Computed properties of NbWPt6 (P4/mmm)

NbWPt6 was modelled from NbCrPt6 (P4/mmm) by replacing Cr by W.

PBEsol: plane-wave DFT (GPAW), gave the structure
MACE-MPA-0: machine-learned potential, relaxed for itself

Computing times, on virtual CPUs of a shared Intel Xeon server
Method | k-points | One run
PBEsol (GPAW) | 9×9×5 | 2.3 min on 4 CPUs
r2SCAN (VASP) | 9×9×5 | not given
MVS (VASP) | 9×9×5 | not given
MACE-MPA-0 | n/a | under 1 s on 1 CPU
PBEsol+DMFT (w2dynamics) | 10×10×6 | not given
One run is the wall time to compute the 8-atom cell from scratch, at fixed geometry with those k-points, plus any analysis of its bands, orbitals and charges, which differs between methods. DMFT's k-points and times are for primitive cells, which can have fewer atoms, and one run covers its bands and all the iterations of its loop.

The density of states is a broadened average over interpolated bands, and can be 20% or more from the value at the Fermi level itself.

The crystal is tetragonal (P4/mmm). Its primitive cell in extended XYZ format, in Å:
8
Lattice="3.9392 0 0 0 3.9392 0 0 0 7.8678" pbc="T T T"
W 0 0 3.934
Nb 0 0 0
Pt 1.97 1.97 0
Pt 1.97 1.97 3.934
Pt 0 1.97 1.98
Pt 0 1.97 5.887
Pt 1.97 0 1.98
Pt 1.97 0 5.887

At 0 K, MACE-MPA-0 finds no imaginary vibration in a supercell of 32 atoms.

Property | Method and value
Formation energy (eV/atom) | PBEsol gives −0.280, MACE-MPA-0 gives −0.285
Volume per atom (Å³) | PBEsol gives 15.26, MACE-MPA-0 gives 15.91
Bulk modulus (GPa) | MACE-MPA-0 gives 257
Density of states at E_F (states/eV per atom) | PBEsol gives 1.51

It has no band gap in PBEsol, and the states at the Fermi level are mainly Pt d, W d and Nb d. Dynamical mean-field theory (PBEsol+DMFT in w2dynamics; U = 3 eV and J = 0.48 eV on Nb d) describes the paramagnet at 600 K. Such results depend on U and J. The paramagnet is a Fermi liquid. It has a mass enhancement of 1.1 and no large unscreened d moment.